MoRh2Pt (Cmmm)

MoRh2Pt was built from MoRu2Pt (Cmmm; itself made from Ru by substitution) by replacing Ru by Rh.

Structure relaxed by PBEsol in the program Quantum ESPRESSO. Relaxed separately: the machine-learned potential SevenNet-0.

Computing times, on virtual CPUs of a shared server
Method | k-points | One run
PBEsol (Quantum ESPRESSO) | 9×9×14 | 94 s on 4 CPUs
SevenNet-0 | n/a | under 1 s on 1 CPU
One run is the wall time to compute the 4-atom cell from scratch, at fixed geometry with those k-points, plus any analysis of its bands, orbitals and charges, which differs between methods.

The density of states is a broadened average over interpolated bands, and can be 20% or more from the value at the Fermi level itself. The Fermi velocity is from interpolated bands, which at times puts it 10 to 20% too low.

Property | PBEsol | SevenNet-0
Formation energy (eV/atom) | −0.144 | −0.237
Volume per atom (Å³) | 14.21 | 14.93
Bulk modulus (GPa) | n/a | 283
Density of states at E_F (states/eV per atom) | 1.03 | n/a
Mean Fermi velocity (10⁵ m/s) | 4.1 | n/a

It has no band gap in PBEsol, and the states at the Fermi level are mainly Rh d, Mo d and Pt d.

At 0 K, SevenNet-0 finds it unstable, with imaginary vibration in a supercell of 64 atoms (down to 72i cm⁻¹).

The crystal is orthorhombic (Cmmm). Its primitive cell in POSCAR format:
MoRh2Pt
1.0
-4.707 0.0323 0
1.5208 -4.4547 0
0 0 2.718
Mo Rh Pt
1 2 1
Direct
0 0 0
0 0.5 0.5
0.5 0 0.5
0.5 0.5 0